Relaxed structures: Al2AsSb

One point defect at a time was put into Al2AsSb: Sb-on-Al antisite (next to 3 As and 1 Sb); As-on-Sb antisite. The perfect cell has 28 atoms. Its lattice was held, and the atoms relaxed.

A neutral Sb-on-Al antisite (next to 3 As and 1 Sb) in Al2AsSb (R3m), 28-atom cell, relaxed in PBE (VASP):
{"group": "R3", "cell": {"a": 11.193, "c": 20.768}, "sites": [["Al", "3a", 0, 0, 0.2796], ["Al", "9b", 0.0376, 0.2291, 0.4584], ["Al", "9b", 0.0496, 0.2439, 0.9458], ["Al", "9b", 0.139, 0.7145, 0.2806], ["Al", "9b", 0.1431, 0.7061, 0.7893], ["As", "3a", 0, 0, 0.1602], ["As", "9b", 0.0565, 0.2712, 0.8276], ["As", "9b", 0.1378, 0.7062, 0.1609], ["Sb", "3a", 0, 0, 0.6573], ["Sb", "3a", 0, 0, 0.7974], ["Sb", "9b", 0.0482, 0.2364, 0.3297], ["Sb", "9b", 0.1457, 0.7139, 0.6596]]}

A neutral As-on-Sb antisite in Al2AsSb (R3m), 28-atom cell, relaxed in PBE (VASP):
{"group": "R3", "cell": {"a": 11.193, "c": 20.768}, "sites": [["Al", "3a", 0, 0, 0.2802], ["Al", "3a", 0, 0, 0.7842], ["Al", "9b", 0.0466, 0.2375, 0.4571], ["Al", "9b", 0.0503, 0.238, 0.9462], ["Al", "9b", 0.1417, 0.7136, 0.7917], ["Al", "9b", 0.1531, 0.7108, 0.2828], ["As", "3a", 0, 0, 0.1605], ["As", "3a", 0, 0, 0.6612], ["As", "9b", 0.0473, 0.2362, 0.8257], ["As", "9b", 0.1443, 0.7131, 0.1621], ["Sb", "9b", 0.0502, 0.2412, 0.3273], ["Sb", "9b", 0.1428, 0.7176, 0.6617]]}
